Crystal record: Na3SrCa2AsSb2 (Amm2)

Na3SrCa2AsSb2 was modelled from Na3Ba3AsSb2 (P-62m) by replacing Ba by Sr, then replacing 66.7% of the Sr by Ca in an ordered pattern.

Our DFT code relaxed the cell in HSE06, with our DFT code's soft PAW datasets, plane waves to 420 eV, Gaussian smearing of 0.02 eV. A copy was also relaxed with r2SCAN (our DFT code) and the machine-learned potential PET-OMat-S.

Computing times, on virtual CPUs of a shared AMD EPYC server
Method | k-points | One run
HSE06 (our DFT code) | 4×4×5 | 2.5 min on 2 CPUs
r2SCAN (our DFT code) | 4×4×5 | 84 s on 1 CPU
PET-OMat-S | n/a | under 1 s on 1 CPU
One run is the wall time to compute the 9-atom cell from scratch, at fixed geometry with those k-points, plus any analysis of its bands, orbitals and charges, which differs between methods.

Spin-orbit coupling is left out of the properties listed below, though the crystal holds Sb.

The crystal is orthorhombic (Amm2). Its primitive cell in POSCAR format:
Na3SrCa2AsSb2
1.0
7.9997 -0.0569 0
-4.0491 6.8995 0
0 0 4.6597
Na As Sb Ca Sr
3 1 2 2 1
Direct
0.232 0.998 0
0.7643 0.7643 0
0.998 0.232 0
0.9914 0.9914 0.5
0.3313 0.6734 0
0.6734 0.3313 0
0.6014 0.0014 0.5
0.0014 0.6014 0.5
0.4068 0.4068 0.5

Band gap (eV): HSE06 gives 1.76, r2SCAN gives 1.62
Formation energy (eV/atom): HSE06 gives −0.924, r2SCAN gives −0.999, PET-OMat-S gives −0.808
Volume per atom (Å³): HSE06 gives 28.46, r2SCAN gives 28.38, PET-OMat-S gives 28.85
Bulk modulus (GPa): PET-OMat-S gives 32

In HSE06 the gap is direct. All-electron PBEsol in the program FLEUR disagrees on the band gap, giving 1.07 eV. PBEsol+D3(BJ) in the program VASP disagrees on the band gap, giving 1.12 eV. SCAN+rVV10 in the program VASP has no result, as its relaxation didn't settle in 14 steps.

At 0 K, HSE06 finds no imaginary vibration at the zone centre.